Monoclinic LaAu3SiAl from first principles

This crystal was derived from LaAu3GaAl (P2/m; itself made from LaAg3Al2 by substitution) by replacing Ga by Si.

How was it computed?
The geometry is from PBE (Quantum ESPRESSO, 90 Ry cutoff) under symmetry constraints. Values from the machine-learned potential PET-OMat-S follow a separate relaxation.

Computing times, on virtual CPUs of a shared server
Method | k-points | One run
PBE (Quantum ESPRESSO) | 8×9×8 | 4.4 min on 16 CPUs
r2SCAN (VASP) | 8×9×8 | not given
PET-OMat-S | n/a | under 1 s on 1 CPU
One run is the wall time to compute the 6-atom cell from scratch, at fixed geometry with those k-points, plus any analysis of its bands, orbitals and charges, which differs between methods.

The density of states is a broadened average over interpolated bands, and can be 20% or more from the value at the Fermi level itself.

Where are the atoms?
The crystal is monoclinic (P2/m). Its primitive cell in POSCAR format:
LaAu3SiAl
1.0
5.3795 0 -0.0551
0 4.4491 0
-2.737 0 5.0095
Al Si La Au
1 1 1 3
Direct
0 0.5 0.5
0.5 0.5 0.5
0 0 0
0.316 0 0.6371
0.684 0 0.3629
0.5 0.5 0

What does the calculation predict?
Property | Method and value
Formation energy (eV/atom) | PBE gives −0.553, PET-OMat-S gives −0.562
Volume per atom (Å³) | PBE gives 19.87, PET-OMat-S gives 19.86
Bulk modulus (GPa) | PET-OMat-S gives 98
Density of states at E_F (states/eV per atom) | PBE gives 0.37

It has no band gap in PBE.

What is known of its stability?
At 0 K, PET-OMat-S finds it unstable, with imaginary vibration at the zone centre (down to 27i cm⁻¹).